Relaxed structures: Ca2Pd4SnGe3

In Ca2Pd4SnGe3, one Ge atom in 12 (4-fold site) was replaced by Si or As. All runs used one cell of 40 atoms, in which the atoms and the lattice relaxed.

Ca2Pd4SnGe3 (P-4m2), relaxed in r2SCAN:
{"group": "P-4m2", "cell": {"a": 4.3, "c": 10.585}, "sites": [["Ca", "2g", 0, 0.5, 0.2412], ["Ge", "1d", 0, 0, 0.5], ["Ge", "2g", 0, 0.5, 0.8783], ["Pd", "1a", 0, 0, 0], ["Pd", "1b", 0.5, 0.5, 0], ["Pd", "2g", 0, 0.5, 0.6468], ["Sn", "1c", 0.5, 0.5, 0.5]]}

Ca2Pd4SnGe3 (P-4m2), relaxed in PBEsol:
{"group": "P-4m2", "cell": {"a": 4.266, "c": 10.553}, "sites": [["Ca", "2g", 0, 0.5, 0.2409], ["Ge", "1d", 0, 0, 0.5], ["Ge", "2g", 0, 0.5, 0.8775], ["Pd", "1a", 0, 0, 0], ["Pd", "1b", 0.5, 0.5, 0], ["Pd", "2g", 0, 0.5, 0.6472], ["Sn", "1c", 0.5, 0.5, 0.5]]}

Ca2Pd4SnGe3 (P-4m2), relaxed in r2SCAN+SOC:
{"group": "P-4m2", "cell": {"a": 4.3, "c": 10.582}, "sites": [["Ca", "2g", 0, 0.5, 0.2413], ["Ge", "1d", 0, 0, 0.5], ["Ge", "2g", 0, 0.5, 0.8782], ["Pd", "1a", 0, 0, 0], ["Pd", "1b", 0.5, 0.5, 0], ["Pd", "2g", 0, 0.5, 0.6467], ["Sn", "1c", 0.5, 0.5, 0.5]]}

Ca2Pd4SnGe3 (P-4m2), relaxed in HSE06:
{"group": "P-4m2", "cell": {"a": 4.308, "c": 10.592}, "sites": [["Ca", "2g", 0, 0.5, 0.2419], ["Ge", "1d", 0, 0, 0.5], ["Ge", "2g", 0, 0.5, 0.8808], ["Pd", "1a", 0, 0, 0], ["Pd", "1b", 0.5, 0.5, 0], ["Pd", "2g", 0, 0.5, 0.6489], ["Sn", "1c", 0.5, 0.5, 0.5]]}

Si substituting for Ge (4-fold site) in Ca2Pd4SnGe3 (P-4m2), 1 in 12, relaxed in r2SCAN:
{"group": "I-4m2", "cell": {"a": 8.59, "c": 21.133}, "sites": [["Ca", "8i", 0, 0.2509, 0.3711], ["Ca", "8i", 0, 0.2514, 0.8703], ["Ge", "2b", 0, 0, 0.5], ["Ge", "4f", 0, 0.5, 0.0024], ["Ge", "8i", 0, 0.2491, 0.6888], ["Ge", "8i", 0, 0.2511, 0.1887], ["Pd", "2c", 0, 0.5, 0.25], ["Pd", "2d", 0, 0.5, 0.75], ["Pd", "4e", 0, 0, 0.2502], ["Pd", "8h", 0.2498, 0.2502, 0.75], ["Pd", "8i", 0, 0.2358, 0.0723], ["Pd", "8i", 0, 0.2516, 0.5728], ["Si", "2a", 0, 0, 0], ["Sn", "8g", 0.2491, 0.2491, 0]]}

Si substituting for Ge (4-fold site) in Ca2Pd4SnGe3 (P-4m2), 1 in 12, relaxed in PBEsol:
{"group": "I-4m2", "cell": {"a": 8.52, "c": 21.074}, "sites": [["Ca", "8i", 0, 0.2508, 0.3709], ["Ca", "8i", 0, 0.2514, 0.8702], ["Ge", "2b", 0, 0, 0.5], ["Ge", "4f", 0, 0.5, 0.0027], ["Ge", "8i", 0, 0.2491, 0.6884], ["Ge", "8i", 0, 0.2511, 0.1884], ["Pd", "2c", 0, 0.5, 0.25], ["Pd", "2d", 0, 0.5, 0.75], ["Pd", "4e", 0, 0, 0.2502], ["Pd", "8h", 0.2497, 0.2503, 0.75], ["Pd", "8i", 0, 0.2359, 0.0727], ["Pd", "8i", 0, 0.2519, 0.573], ["Si", "2a", 0, 0, 0], ["Sn", "8g", 0.2492, 0.2492, 0]]}

Si substituting for Ge (4-fold site) in Ca2Pd4SnGe3 (P-4m2), 1 in 12, relaxed in r2SCAN+SOC:
{"group": "I-4m2", "cell": {"a": 8.589, "c": 21.126}, "sites": [["Ca", "8i", 0, 0.2509, 0.3711], ["Ca", "8i", 0, 0.2513, 0.8703], ["Ge", "2b", 0, 0, 0.5], ["Ge", "4f", 0, 0.5, 0.0025], ["Ge", "8i", 0, 0.2491, 0.6887], ["Ge", "8i", 0, 0.2511, 0.1887], ["Pd", "2c", 0, 0.5, 0.25], ["Pd", "2d", 0, 0.5, 0.75], ["Pd", "4e", 0, 0, 0.2503], ["Pd", "8h", 0.2496, 0.2504, 0.75], ["Pd", "8i", 0, 0.2358, 0.0723], ["Pd", "8i", 0, 0.2516, 0.5726], ["Si", "2a", 0, 0, 0], ["Sn", "8g", 0.249, 0.249, 0]]}

Si substituting for Ge (4-fold site) in Ca2Pd4SnGe3 (P-4m2), 1 in 12, relaxed in HSE06:
{"group": "I-4m2", "cell": {"a": 8.608, "c": 21.123}, "sites": [["Ca", "8i", 0, 0.2511, 0.3713], ["Ca", "8i", 0, 0.2517, 0.8706], ["Ge", "2b", 0, 0, 0.5], ["Ge", "4f", 0, 0.5, 0.0025], ["Ge", "8i", 0, 0.2485, 0.6901], ["Ge", "8i", 0, 0.2516, 0.19], ["Pd", "2c", 0, 0.5, 0.25], ["Pd", "2d", 0, 0.5, 0.75], ["Pd", "4e", 0, 0, 0.2499], ["Pd", "8h", 0.2495, 0.2505, 0.75], ["Pd", "8i", 0, 0.2346, 0.0731], ["Pd", "8i", 0, 0.2518, 0.5736], ["Si", "2a", 0, 0, 0], ["Sn", "8g", 0.249, 0.249, 0]]}

As substituting for Ge (4-fold site) in Ca2Pd4SnGe3 (P-4m2), 1 in 12, relaxed in r2SCAN:
{"group": "I-4m2", "cell": {"a": 8.613, "c": 21.152}, "sites": [["As", "2a", 0, 0, 0], ["Ca", "8i", 0, 0.2492, 0.871], ["Ca", "8i", 0, 0.2499, 0.3696], ["Ge", "2b", 0, 0, 0.5], ["Ge", "4f", 0, 0.5, 0.5018], ["Ge", "8i", 0, 0.2498, 0.6901], ["Ge", "8i", 0, 0.2501, 0.1887], ["Pd", "2c", 0, 0.5, 0.25], ["Pd", "2d", 0, 0.5, 0.75], ["Pd", "4e", 0, 0, 0.2486], ["Pd", "8h", 0.2492, 0.2508, 0.25], ["Pd", "8i", 0, 0.2488, 0.5743], ["Pd", "8i", 0, 0.2588, 0.0729], ["Sn", "8g", 0.248, 0.248, 0.5]]}

As substituting for Ge (4-fold site) in Ca2Pd4SnGe3 (P-4m2), 1 in 12, relaxed in PBEsol:
{"group": "I-4m2", "cell": {"a": 8.541, "c": 21.091}, "sites": [["As", "2a", 0, 0, 0], ["Ca", "8i", 0, 0.2494, 0.8706], ["Ca", "8i", 0, 0.2499, 0.3695], ["Ge", "2b", 0, 0, 0.5], ["Ge", "4f", 0, 0.5, 0.5016], ["Ge", "8i", 0, 0.2498, 0.6894], ["Ge", "8i", 0, 0.25, 0.1886], ["Pd", "2c", 0, 0.5, 0.25], ["Pd", "2d", 0, 0.5, 0.75], ["Pd", "4e", 0, 0, 0.249], ["Pd", "8h", 0.2497, 0.2503, 0.25], ["Pd", "8i", 0, 0.2487, 0.5741], ["Pd", "8i", 0, 0.2577, 0.0733], ["Sn", "8g", 0.2487, 0.2487, 0.5]]}

As substituting for Ge (4-fold site) in Ca2Pd4SnGe3 (P-4m2), 1 in 12, relaxed in r2SCAN+SOC:
{"group": "I-4m2", "cell": {"a": 8.613, "c": 21.149}, "sites": [["As", "2a", 0, 0, 0], ["Ca", "8i", 0, 0.2492, 0.871], ["Ca", "8i", 0, 0.2498, 0.3696], ["Ge", "2b", 0, 0, 0.5], ["Ge", "4f", 0, 0.5, 0.5018], ["Ge", "8i", 0, 0.2498, 0.69], ["Ge", "8i", 0, 0.25, 0.1887], ["Pd", "2c", 0, 0.5, 0.25], ["Pd", "2d", 0, 0.5, 0.75], ["Pd", "4e", 0, 0, 0.2486], ["Pd", "8h", 0.2493, 0.2507, 0.25], ["Pd", "8i", 0, 0.2488, 0.5742], ["Pd", "8i", 0, 0.2588, 0.0728], ["Sn", "8g", 0.248, 0.248, 0.5]]}

As substituting for Ge (4-fold site) in Ca2Pd4SnGe3 (P-4m2), 1 in 12, relaxed in HSE06:
{"group": "I-4m2", "cell": {"a": 8.621, "c": 21.189}, "sites": [["As", "2a", 0, 0, 0], ["Ca", "8i", 0, 0.2487, 0.8713], ["Ca", "8i", 0, 0.2494, 0.3698], ["Ge", "2b", 0, 0, 0.5], ["Ge", "4f", 0, 0.5, 0.5017], ["Ge", "8i", 0, 0.2498, 0.1898], ["Ge", "8i", 0, 0.2501, 0.6913], ["Pd", "2c", 0, 0.5, 0.25], ["Pd", "2d", 0, 0.5, 0.75], ["Pd", "4e", 0, 0, 0.2486], ["Pd", "8h", 0.2488, 0.2512, 0.25], ["Pd", "8i", 0, 0.2489, 0.5753], ["Pd", "8i", 0, 0.2596, 0.0738], ["Sn", "8g", 0.2479, 0.2479, 0.5]]}
